Relaxed structures: In5P3As2

In In5P3As2, one As atom in 6 (site 2 of 2) was replaced by Ge or Sb. All runs used one cell of 30 atoms, in which the atoms and the lattice relaxed.

In5P3As2 (Cm), relaxed in PBEsol (VASP):
{"group": "Cm", "cell": {"a": 7.299, "b": 4.215, "c": 17.373, "beta": 98.06}, "sites": [["As", "2a", 0.0499, 0.5, 0.6495], ["As", "2a", 0.3504, 0, 0.0517], ["In", "2a", 0.1008, 0.5, 0.8023], ["In", "2a", 0.1984, 0, 0.5953], ["In", "2a", 0.2998, 0.5, 0.4], ["In", "2a", 0.4017, 0, 0.2045], ["In", "2a", 0.499, 0.5, 0.9976], ["P", "2a", 0.149, 0, 0.4475], ["P", "2a", 0.2509, 0.5, 0.2519], ["P", "2a", 0.45, 0.5, 0.8497]]}

Ge substituting for As (site 2 of 2) in In5P3As2 (Cm), 1 in 6, relaxed in PBEsol (VASP):
30
Lattice="-0.0028 7.3013 0.0129 6.3217 -3.6531 0.0129 -2.1593 -1.2467 -17.213" pbc="T T T"
Ge 4.155 -2.47 -16.285
As 2.051 1.185 -16.322
As -0.056 4.835 -16.322
In 4.193 -2.448 -13.693
In 2.076 1.198 -13.681
In -0.033 4.85 -13.681
P -0.031 -0.021 -12.86
P 2.073 3.631 -12.856
P 4.18 -0.018 -12.847
In -0.02 -0.019 -10.319
In 4.187 -0.009 -10.306
In 2.078 3.634 -10.311
P 2.084 -1.237 -9.496
P -0.033 2.415 -9.504
P 4.184 2.422 -9.483
In 2.087 -1.233 -6.953
In -0.023 2.421 -6.962
In 4.19 2.422 -6.94
As 4.19 -2.449 -6.019
As 2.077 1.202 -6.028
As -0.029 4.85 -6.028
In 4.204 -2.442 -3.382
In 2.077 1.208 -3.393
In -0.024 4.846 -3.393
P -0.023 -0.028 -2.594
P 4.178 -0.007 -2.581
P 2.087 3.64 -2.579
In 0.01 0.046 -0.039
In 4.258 -0.016 -0.026
In 2.085 3.638 -0.021

Sb substituting for As (site 2 of 2) in In5P3As2 (Cm), 1 in 6, relaxed in PBEsol (VASP):
30
Lattice="-0.0023 7.3369 0.0001 6.3528 -3.6705 0.0001 -2.1173 -1.2224 -17.338" pbc="T T T"
Sb 4.235 -2.447 -16.43
As 2.117 1.223 -16.423
As -0.001 4.89 -16.423
In 2.115 1.222 -13.765
In -0.003 4.89 -13.765
In 4.234 -2.448 -13.652
P 0.013 -0.011 -12.927
P 4.231 0.015 -12.927
P 2.099 3.658 -12.927
In 0.013 -0.009 -10.371
In 4.234 0.015 -10.371
In 2.107 3.663 -10.371
P 2.127 -1.228 -9.561
P -0.008 2.441 -9.574
P 4.235 2.455 -9.561
In 2.12 -1.225 -7.013
In -0.004 2.444 -7.031
In 4.233 2.447 -7.012
As 4.24 -2.444 -6.087
As 2.11 1.225 -6.095
As -0.003 4.884 -6.095
In 4.242 -2.443 -3.458
In 2.11 1.226 -3.464
In -0.002 4.883 -3.464
P 0 -0.017 -2.651
P 4.219 0.007 -2.651
P 2.128 3.675 -2.651
In 4.137 0.058 -0.113
In 2.217 3.726 -0.114
In 0.001 7.223 -0.113
